Relaxed structures: CdF2

Biaxial strain was applied to CdF2 in the (001) plane. Positive strain is tensile. The atoms and the rest of the lattice relaxed, so that the only stress is the imposed one.

CdF2 (Fm-3m), relaxed in r2SCAN (VASP):
{"group": "Fm-3m", "cell": {"a": 5.404}, "sites": [["Cd", "4a", 0, 0, 0], ["F", "8c", 0.25, 0.25, 0.25]]}

CdF2 (Fm-3m), relaxed in WC (ABINIT):
{"group": "Fm-3m", "cell": {"a": 5.383}, "sites": [["Cd", "4a", 0, 0, 0], ["F", "8c", 0.25, 0.25, 0.25]]}

CdF2 (Fm-3m), relaxed in MS2 (VASP):
{"group": "Fm-3m", "cell": {"a": 5.408}, "sites": [["Cd", "4a", 0, 0, 0], ["F", "8c", 0.25, 0.25, 0.25]]}

CdF2 (Fm-3m), +0.8% biaxial strain in the (001) plane, relaxed in r2SCAN (VASP):
{"group": "I4/mmm", "cell": {"a": 3.851, "c": 5.37}, "sites": [["Cd", "2a", 0, 0, 0], ["F", "4d", 0, 0.5, 0.25]]}

CdF2 (Fm-3m), +0.8% biaxial strain in the (001) plane, relaxed in PBEsol (GPAW):
{"group": "I4/mmm", "cell": {"a": 3.832, "c": 5.343}, "sites": [["Cd", "2a", 0, 0, 0], ["F", "4d", 0, 0.5, 0.25]]}

CdF2 (Fm-3m), +0.8% biaxial strain in the (001) plane, relaxed in MS2 (VASP):
{"group": "I4/mmm", "cell": {"a": 3.855, "c": 5.375}, "sites": [["Cd", "2a", 0, 0, 0], ["F", "4d", 0, 0.5, 0.25]]}

CdF2 (Fm-3m), +1.6% biaxial strain in the (001) plane, relaxed in r2SCAN (VASP):
{"group": "I4/mmm", "cell": {"a": 3.882, "c": 5.337}, "sites": [["Cd", "2a", 0, 0, 0], ["F", "4d", 0, 0.5, 0.25]]}

CdF2 (Fm-3m), +1.6% biaxial strain in the (001) plane, relaxed in PBEsol (GPAW):
{"group": "I4/mmm", "cell": {"a": 3.863, "c": 5.312}, "sites": [["Cd", "2a", 0, 0, 0], ["F", "4d", 0, 0.5, 0.25]]}

CdF2 (Fm-3m), +1.6% biaxial strain in the (001) plane, relaxed in MS2 (VASP):
{"group": "I4/mmm", "cell": {"a": 3.885, "c": 5.342}, "sites": [["Cd", "2a", 0, 0, 0], ["F", "4d", 0, 0.5, 0.25]]}

CdF2 (Fm-3m), +2.4% biaxial strain in the (001) plane, relaxed in r2SCAN (VASP):
{"group": "I4/mmm", "cell": {"a": 3.913, "c": 5.307}, "sites": [["Cd", "2a", 0, 0, 0], ["F", "4d", 0, 0.5, 0.25]]}

CdF2 (Fm-3m), +2.4% biaxial strain in the (001) plane, relaxed in PBEsol (GPAW):
{"group": "I4/mmm", "cell": {"a": 3.893, "c": 5.282}, "sites": [["Cd", "2a", 0, 0, 0], ["F", "4d", 0, 0.5, 0.25]]}

CdF2 (Fm-3m), +2.4% biaxial strain in the (001) plane, relaxed in WC (ABINIT):
{"group": "I4/mmm", "cell": {"a": 3.898, "c": 5.289}, "sites": [["Cd", "2a", 0, 0, 0], ["F", "4d", 0, 0.5, 0.25]]}

CdF2 (Fm-3m), +2.4% biaxial strain in the (001) plane, relaxed in MS2 (VASP):
{"group": "I4/mmm", "cell": {"a": 3.916, "c": 5.311}, "sites": [["Cd", "2a", 0, 0, 0], ["F", "4d", 0, 0.5, 0.25]]}

CdF2 (Fm-3m), +2.4% biaxial strain in the (001) plane, other dimensions held, relaxed in r2SCAN (VASP):
{"group": "I4/mmm", "cell": {"a": 3.913, "c": 5.404}, "sites": [["Cd", "2a", 0, 0, 0], ["F", "4d", 0, 0.5, 0.25]]}

CdF2 (Fm-3m), +2.4% biaxial strain in the (001) plane, other dimensions held, relaxed in PBEsol (GPAW):
{"group": "I4/mmm", "cell": {"a": 3.893, "c": 5.376}, "sites": [["Cd", "2a", 0, 0, 0], ["F", "4d", 0, 0.5, 0.25]]}

CdF2 (Fm-3m), +2.4% biaxial strain in the (001) plane, other dimensions held, relaxed in MS2 (VASP):
{"group": "I4/mmm", "cell": {"a": 3.916, "c": 5.408}, "sites": [["Cd", "2a", 0, 0, 0], ["F", "4d", 0, 0.5, 0.25]]}
